Relaxed structures: Au5Zn2Ga2

The outermost plane of Au on both faces of a (001) film of Au5Zn2Ga2 was replaced by Cu, Ag or Pt. The film has 18 atoms in its cell. They relaxed, at the in-plane lattice that an earlier step gave it.

A (001) film of Au5Zn2Ga2, about 10 Å thick (on the ordered crystal's own axes), relaxed in PBEsol:
18
Lattice="4.0489 0 0 -2.0245 7.1935 0 0 0 21.6381" pbc="T T F"
Au 0 1.096 6.61
Ga 2.024 2.606 6.945
Au 0 4.12 6.883
Zn 0 6.733 6.864
Au 2.024 5.602 8.177
Ga 0 1.006 9.224
Zn 0 4.252 9.505
Au 2.024 2.547 9.659
Au 0 6.766 9.942
Au 0 2.782 11.696
Au 2.024 7.001 11.979
Zn 0 5.296 12.133
Ga 2.024 1.349 12.414
Au 2.024 3.946 13.461
Ga 2.024 6.942 14.693
Zn 0 2.815 14.774
Au 0 5.428 14.755
Au 2.024 1.258 15.028

A (001) film of Au5Zn2Ga2, about 10 Å thick (on the ordered crystal's own axes), with Cu for the outermost Au, relaxed in PBEsol:
18
Lattice="4.0489 0 0 -2.0245 7.1935 0 0 0 21.4154" pbc="T T F"
Ga 2.024 1.485 6.522
Cu 0 0.132 6.712
Au 0 2.823 7.144
Au 2.024 4.71 7.419
Zn 0 6.182 7.372
Ga 0 0.786 9.13
Zn 0 4.358 9.33
Au 2.024 2.496 9.382
Au 0 6.804 10.066
Au 0 2.744 11.35
Au 2.024 7.052 12.034
Zn 0 5.19 12.085
Ga 2.024 1.568 12.286
Zn 0 3.366 14.044
Au 2.024 4.837 13.997
Au 0 6.725 14.272
Cu 2.024 2.222 14.704
Ga 0 0.869 14.894

A (001) film of Au5Zn2Ga2, about 10 Å thick (on the ordered crystal's own axes), with Ag for the outermost Au, relaxed in PBEsol:
18
Lattice="4.0489 0 0 -2.0245 7.1935 0 0 0 21.4154" pbc="T T F"
Ag 0 1.184 6.385
Au 0 4.164 6.76
Zn 0 6.822 6.786
Ga 2.024 2.675 6.93
Au 2.024 5.706 7.999
Ga 0 1.002 9.089
Zn 0 4.252 9.37
Au 2.024 2.532 9.576
Au 0 6.75 9.845
Au 0 2.798 11.571
Au 2.024 7.016 11.84
Zn 0 5.296 12.045
Ga 2.024 1.352 12.326
Au 2.024 3.842 13.416
Ga 2.024 6.873 14.485
Zn 0 2.726 14.629
Au 0 5.384 14.656
Ag 2.024 1.171 15.031

A (001) film of Au5Zn2Ga2, about 10 Å thick (on the ordered crystal's own axes), with Pt for the outermost Au, relaxed in PBEsol:
18
Lattice="4.0489 0 0 -2.0245 7.1935 0 0 0 21.4154" pbc="T T F"
Ga 2.024 1.773 6.407
Pt 0 0.39 6.514
Zn 0 6.051 6.618
Au 0 3.214 7.046
Au 2.024 5.009 7.726
Ga 0 0.588 8.943
Au 2.024 2.502 9.176
Zn 0 4.499 9.423
Au 0 6.986 10.232
Au 0 2.561 11.183
Zn 0 5.048 11.993
Au 2.024 7.046 12.239
Ga 2.024 1.766 12.472
Au 2.024 4.539 13.689
Au 0 6.334 14.37
Zn 0 3.496 14.797
Pt 2.024 1.964 14.902
Ga 0 0.582 15.009
